TaW4S9Te (R3m)

The starting structure is that of WS2 (R3m), with 1/10 of the S replaced by Te and 1/5 of the W replaced by Ta in one ordered arrangement.

How was it computed?
We optimised the atoms and lattice with plane-wave r2SCAN+D3(BJ) in VASP, keeping the symmetry.

Computing times, on virtual CPUs of a shared Intel Xeon server
Method | k-points | One run
r2SCAN+D3(BJ) (VASP) | 10×10×10 | 7.7 min on 16 CPUs
One run is the wall time to compute the 15-atom cell from scratch, at fixed geometry with those k-points, plus any analysis of its bands, orbitals and charges, which differs between methods.

The formation energy's elemental references include the S8 molecule. The density of states is a broadened average over interpolated bands, and can be 20% or more from the value at the Fermi level itself.

Where are the atoms?
data_TaW4S9Te
_symmetry_space_group_name_H-M 'R3m'
_symmetry_Int_Tables_number 160
_cell_length_a 3.235
_cell_length_b 3.235
_cell_length_c 93.291
_cell_angle_alpha 90
_cell_angle_beta 90
_cell_angle_gamma 120
loop_
_atom_site_label
_atom_site_fract_x
_atom_site_fract_y
_atom_site_fract_z
S1 0 0 0.1181
S2 0 0 0.1511
S3 0 0 0.5169
S4 0 0 0.5498
S5 0 0 0.9152
S6 0 0 0.9491
S7 0 0 0.3143
S8 0 0 0.3473
S9 0 0 0.7528
Te1 0 0 0.7158
Ta1 0 0 0.5988
W1 0 0 0.2
W2 0 0 0.9975
W3 0 0 0.4034
W4 0 0 0.8013

What does the calculation predict?
Method | Formation energy (eV/atom) | Volume per atom (Å³) | Density of states within 0.4 eV of E_F (states/eV per atom)
r2SCAN+D3(BJ) | −0.914 | 18.79 | 0.15

It has no band gap in r2SCAN+D3(BJ), and the states at the Fermi level are mainly Ta d and S p.